Relaxed structures: TiMoGe2

In TiMoGe2, every Mo atom was replaced by Ta or W. Each began in the structure of TiMoGe2, and the atoms and the lattice relaxed within its symmetry.

TiMoGe2 (P4mm), relaxed in PBEsol (our DFT code):
{"group": "P4mm", "cell": {"a": 3.363, "c": 5.375}, "sites": [["Ge", "1a", 0, 0, 0.8655], ["Ge", "1b", 0.5, 0.5, 0.1389], ["Mo", "1a", 0, 0, 0.3658], ["Ti", "1b", 0.5, 0.5, 0.6298]]}

TiMoGe2 (P4mm), relaxed in PBE (GPAW):
{"group": "P4mm", "cell": {"a": 3.406, "c": 5.428}, "sites": [["Ge", "1a", 0, 0, 0.8653], ["Ge", "1b", 0.5, 0.5, 0.1395], ["Mo", "1a", 0, 0, 0.3653], ["Ti", "1b", 0.5, 0.5, 0.63]]}

TiMoGe2 (P4mm), relaxed in r2SCAN (our DFT code):
{"group": "P4mm", "cell": {"a": 3.392, "c": 5.392}, "sites": [["Ge", "1a", 0, 0, 0.8651], ["Ge", "1b", 0.5, 0.5, 0.1397], ["Mo", "1a", 0, 0, 0.3649], ["Ti", "1b", 0.5, 0.5, 0.6303]]}

TiTaGe2 (P4mm), relaxed in PBE (GPAW):
{"group": "P4mm", "cell": {"a": 3.522, "c": 5.409}, "sites": [["Ge", "1a", 0, 0, 0.8577], ["Ge", "1b", 0.5, 0.5, 0.1422], ["Ta", "1a", 0, 0, 0.365], ["Ti", "1b", 0.5, 0.5, 0.635]]}

TiWGe2 (P4mm), relaxed in PBE (GPAW):
{"group": "P4mm", "cell": {"a": 3.409, "c": 5.437}, "sites": [["Ge", "1a", 0, 0, 0.8646], ["Ge", "1b", 0.5, 0.5, 0.1389], ["Ti", "1b", 0.5, 0.5, 0.6314], ["W", "1a", 0, 0, 0.3652]]}

TiWGe2 (P4mm), relaxed in r2SCAN (our DFT code):
{"group": "P4mm", "cell": {"a": 3.393, "c": 5.392}, "sites": [["Ge", "1a", 0, 0, 0.8642], ["Ge", "1b", 0.5, 0.5, 0.1396], ["Ti", "1b", 0.5, 0.5, 0.6317], ["W", "1a", 0, 0, 0.3646]]}

TiTaGe2 (P4mm), held on the lattice of TiMoGe2, relaxed in PBEsol (our DFT code):
{"group": "P4mm", "cell": {"a": 3.363, "c": 5.375}, "sites": [["Ge", "1a", 0, 0, 0.8621], ["Ge", "1b", 0.5, 0.5, 0.1365], ["Ta", "1a", 0, 0, 0.3686], ["Ti", "1b", 0.5, 0.5, 0.6328]]}

TiTaGe2 (P4mm), held on the lattice of TiMoGe2, relaxed in PBE (GPAW):
{"group": "P4mm", "cell": {"a": 3.407, "c": 5.428}, "sites": [["Ge", "1a", 0, 0, 0.8619], ["Ge", "1b", 0.5, 0.5, 0.1369], ["Ta", "1a", 0, 0, 0.3682], ["Ti", "1b", 0.5, 0.5, 0.6329]]}
